Relaxed structures: Ba2AgAuBi2

Films of Ba2AgAuBi2 with (11-20) faces were cut to different thicknesses. Each has the bulk's composition, and bare surfaces. The in-plane lattice was held at the bulk's, and all atoms relaxed.

Ba2AgAuBi2 (P-6m2), relaxed in PBE (GPAW):
{"group": "P-6m2", "cell": {"a": 4.992, "c": 9.474}, "sites": [["Ag", "1c", "1/3", "2/3", 0], ["Au", "1b", 0, 0, 0.5], ["Ba", "2i", "2/3", "1/3", 0.2511], ["Bi", "1a", 0, 0, 0], ["Bi", "1d", "1/3", "2/3", 0.5]]}

The (11-20) surface of Ba2AgAuBi2 (P-6m2), 5.0 Å film, relaxed in PBE (GPAW):
12
Lattice="9.4736 0 0 0 8.647 0 0 0 15.4962" pbc="T T F"
Bi 2.368 7.271 6.195
Bi 7.105 1.499 6.425
Ag 7.105 7.313 6.677
Ba 0.009 4.251 6.781
Ba 4.727 4.251 6.781
Au 2.368 1.357 6.984
Au 2.368 5.68 8.512
Ba 0.009 8.575 8.715
Ba 4.727 8.575 8.715
Ag 7.105 2.989 8.819
Bi 7.105 5.822 9.071
Bi 2.368 2.948 9.301

The (11-20) surface of Ba2AgAuBi2 (P-6m2), 7.5 Å film, relaxed in PBE (GPAW):
18
Lattice="9.4736 0 0 0 8.647 0 0 0 17.9923" pbc="T T F"
Bi 7.105 1.657 6.295
Bi 2.368 7.007 6.282
Ba 0.007 4.285 6.658
Ba 4.73 4.285 6.658
Ag 7.105 7.562 6.837
Au 2.368 1.077 6.931
Ba 0.02 0.002 8.996
Ba 4.716 0.002 8.996
Ag 7.105 2.63 8.996
Bi 2.368 3.08 8.996
Bi 7.105 5.629 8.996
Au 2.368 6.088 8.996
Au 2.368 1.077 11.061
Ag 7.105 7.562 11.156
Ba 0.007 4.285 11.335
Ba 4.73 4.285 11.335
Bi 7.105 1.657 11.697
Bi 2.368 7.007 11.71

The (11-20) surface of Ba2AgAuBi2 (P-6m2), 10.0 Å film, relaxed in PBE (GPAW):
24
Lattice="9.4736 0 0 0 8.647 0 0 0 20.4885" pbc="T T F"
Bi 2.368 7.061 6.263
Bi 7.105 1.64 6.376
Ba 0.029 4.276 6.708
Ba 4.708 4.276 6.708
Ag 7.105 7.523 6.75
Au 2.368 1.114 6.921
Bi 7.105 5.704 8.945
Au 2.368 5.907 8.862
Ba 4.739 8.646 8.936
Ba 9.471 8.646 8.936
Ag 7.105 2.768 9.002
Bi 2.368 2.968 9.065
Bi 2.368 7.291 11.423
Bi 7.105 1.38 11.544
Ag 7.105 7.092 11.486
Au 2.368 1.584 11.626
Ba 4.739 4.322 11.552
Ba 9.471 4.322 11.552
Au 2.368 5.438 13.567
Ag 7.105 3.199 13.739
Ba 0.029 8.6 13.78
Ba 4.708 8.6 13.78
Bi 7.105 5.963 14.112
Bi 2.368 2.738 14.225
